Relaxed structures: SnGeSe2

In SnGeSe2, every Se atom was replaced by O, S or Te. Each began in the structure of SnGeSe2, and the atoms and the lattice relaxed within its symmetry.

SnGeO2 (R-3m), unstable to distortion according to a learned potential, relaxed in PBEsol (GPAW):
{"group": "R-3m", "cell": {"a": 3.401, "c": 17.126}, "sites": [["Ge", "3b", 0, 0, 0.5], ["O", "6c", 0, 0, 0.243], ["Sn", "3a", 0, 0, 0]]}

SnGeS2 (R-3m), held on the lattice of SnGeSe2, relaxed in PBEsol (GPAW):
{"group": "R-3m", "cell": {"a": 4.06, "c": 19.999}, "sites": [["Ge", "3b", 0, 0, 0.5], ["S", "6c", 0, 0, 0.2441], ["Sn", "3a", 0, 0, 0]]}
